Relaxed structures: Na2Al2SiGe

One point defect at a time was put into Na2Al2SiGe: Na vacancy (next to 4 Al, 1 Ge, 4 Na and 4 Si); Al vacancy; Na-on-Ge antisite. The perfect cell has 24 atoms. Its lattice was held, and the atoms relaxed.

A neutral Na vacancy (next to 4 Al, 1 Ge, 4 Na and 4 Si) in Na2Al2SiGe (P4mm), 24-atom cell, relaxed in PBE (GPAW):
{"group": "I4mm", "cell": {"a": 8.332, "c": 14.797}, "sites": [["Al", "8d", 0, 0.2461, 0.7513], ["Al", "8d", 0, 0.2487, 0.2547], ["Ge", "2a", 0, 0, 0.1436], ["Ge", "2a", 0, 0, 0.6391], ["Ge", "4b", 0, 0.5, 0.1442], ["Na", "2a", 0, 0, 0.9335], ["Na", "4b", 0, 0.5, 0.4311], ["Na", "8c", 0.2413, 0.2413, 0.5637], ["Si", "8c", 0.2486, 0.2486, 0.856]]}

A neutral Al vacancy in Na2Al2SiGe (P4mm), 24-atom cell, relaxed in PBE (GPAW):
{"group": "Imm2", "cell": {"a": 8.332, "b": 8.332, "c": 14.797}, "sites": [["Al", "2a", 0, 0, 0.7519], ["Al", "2b", 0, 0.5, 0.2523], ["Al", "2b", 0, 0.5, 0.7542], ["Al", "8e", 0.2461, 0.2462, 0.2518], ["Ge", "4d", 0, 0.2498, 0.6417], ["Ge", "4d", 0, 0.2534, 0.1447], ["Na", "4c", 0.2454, 0, 0.0711], ["Na", "4c", 0.2498, 0.5, 0.0663], ["Na", "4d", 0, 0.2427, 0.427], ["Na", "4d", 0, 0.2541, 0.9318], ["Si", "4c", 0.249, 0, 0.8564], ["Si", "4c", 0.2498, 0.5, 0.8524]]}

A neutral Na-on-Ge antisite in Na2Al2SiGe (P4mm), 24-atom cell, relaxed in PBE (GPAW):
{"group": "I4mm", "cell": {"a": 8.332, "c": 14.797}, "sites": [["Al", "8d", 0, 0.2445, 0.756], ["Al", "8d", 0, 0.2545, 0.2539], ["Ge", "2a", 0, 0, 0.1493], ["Ge", "4b", 0, 0.5, 0.1439], ["Na", "2a", 0, 0, 0.4084], ["Na", "2a", 0, 0, 0.6041], ["Na", "2a", 0, 0, 0.9295], ["Na", "4b", 0, 0.5, 0.4327], ["Na", "8c", 0.2334, 0.2334, 0.07], ["Si", "8c", 0.2486, 0.2486, 0.3589]]}
